Relaxed structures: Sr2Ir2Sn

Films of Sr2Ir2Sn were cut with (010) or (100) faces. Each has the bulk's composition, and bare surfaces. Indices refer to the conventional cell of the ordered crystal (C2/c). The in-plane lattice was held at the bulk's, and all atoms relaxed.

Sr2Ir2Sn (C2/c), relaxed in PBEsol:
{"group": "C2/c", "cell": {"a": 10.148, "b": 6.064, "c": 8.027, "beta": 102.48}, "sites": [["Ir", "8f", 0.144, 0.3465, 0.5086], ["Sn", "4e", 0, 0.4047, 0.75], ["Sr", "8f", 0.1457, 0.1379, 0.1423]]}

The (010) surface of Sr2Ir2Sn (C2/c), 9.1 Å film, relaxed in r2SCAN:
30
Lattice="8.0737 0.0084 0 -2.1961 9.9973 0 0 0 20.9411" pbc="T T F"
Sn 4.957 5.005 6.601
Sr 4.869 1.49 6.752
Sr 5.046 8.52 6.752
Ir 7.034 3.493 7.068
Ir 2.88 6.517 7.068
Ir -0.27 1.341 7.996
Ir 2.111 8.66 7.996
Sr 2.009 3.562 8.055
Sr -0.168 6.439 8.055
Sn 2.018 0.002 8.306
Sn 6.055 0.006 9.533
Ir 3.787 1.48 9.845
Sr 6.138 3.555 9.828
Sr 3.776 6.455 9.828
Ir 6.127 8.53 9.845
Sr 0.837 1.452 11.113
Ir 3.188 3.527 11.096
Ir -1.347 6.474 11.096
Sr 1.004 8.55 11.113
Sn 0.92 5.001 11.409
Sn 4.957 5.005 12.635
Sr 4.967 1.445 12.886
Ir 7.246 3.666 12.945
Ir 2.669 6.344 12.945
Sr 4.948 8.565 12.886
Ir -0.059 1.514 13.873
Ir 1.899 8.488 13.873
Sr 2.107 3.517 14.189
Sr -0.266 6.485 14.189
Sn 2.018 0.002 14.34

The (010) surface of Sr2Ir2Sn (C2/c), 9.1 Å film, relaxed in PBEsol:
30
Lattice="8.0269 -0.0001 0 -2.1937 9.9077 0 0 0 20.9411" pbc="T T F"
Sn 4.923 4.954 6.646
Sr 4.849 1.469 6.808
Sr 4.997 8.439 6.808
Ir 6.992 3.464 7.109
Ir 2.854 6.444 7.109
Ir -0.266 1.324 8.033
Ir 2.086 8.583 8.033
Sr 1.992 3.532 8.082
Sr -0.172 6.376 8.082
Sn 2.007 0 8.319
Sn 6.02 0 9.571
Ir 3.766 1.459 9.844
Sr 6.098 3.517 9.841
Sr 3.748 6.391 9.841
Ir 6.08 8.449 9.844
Sr 0.832 1.437 11.1
Ir 3.164 3.495 11.097
Ir -1.344 6.413 11.097
Sr 0.988 8.471 11.1
Sn 0.91 4.954 11.37
Sn 4.923 4.954 12.622
Sr 4.938 1.422 12.859
Ir 7.196 3.63 12.908
Ir 2.651 6.278 12.908
Sr 4.909 8.485 12.859
Ir -0.062 1.49 13.832
Ir 1.882 8.418 13.832
Sr 2.081 3.485 14.133
Sr -0.261 6.423 14.133
Sn 2.007 0 14.295

The (100) surface of Sr2Ir2Sn (C2/c), 9.9 Å film, relaxed in r2SCAN:
20
Lattice="8.0737 0 0 0 6.1381 0 0 0 20.8415" pbc="T T F"
Sr 1.849 1.986 6.208
Sr 5.886 4.152 6.208
Ir 4.9 0.928 6.768
Ir 0.863 5.21 6.768
Sn 7.182 0.598 7.958
Sn 3.145 5.54 7.958
Sr 4.277 2.288 9.311
Sr 0.24 3.85 9.311
Ir 1.367 0.917 9.387
Ir 5.404 5.221 9.387
Sr 7.106 0.781 11.531
Ir 1.943 2.152 11.454
Ir 5.98 3.986 11.454
Sr 3.069 5.357 11.531
Sn 4.202 2.471 12.884
Sn 0.165 3.667 12.884
Ir 6.484 2.141 14.074
Ir 2.447 3.997 14.074
Sr 1.461 1.083 14.634
Sr 5.498 5.056 14.634

The (100) surface of Sr2Ir2Sn (C2/c), 9.9 Å film, relaxed in PBEsol:
20
Lattice="8.0269 0 0 0 6.0644 0 0 0 20.8415" pbc="T T F"
Sr 1.851 1.973 6.282
Sr 5.864 4.091 6.282
Ir 4.847 0.912 6.804
Ir 0.833 5.152 6.804
Sn 7.129 0.638 7.977
Sn 3.116 5.426 7.977
Sr 4.246 2.245 9.335
Sr 0.233 3.82 9.335
Ir 1.357 0.898 9.39
Ir 5.37 5.167 9.39
Sr 7.071 0.788 11.506
Ir 1.933 2.134 11.451
Ir 5.947 3.93 11.451
Sr 3.058 5.277 11.506
Sn 4.188 2.394 12.864
Sn 0.175 3.67 12.864
Ir 6.471 2.12 14.038
Ir 2.457 3.944 14.038
Sr 1.439 1.059 14.559
Sr 5.453 5.005 14.559
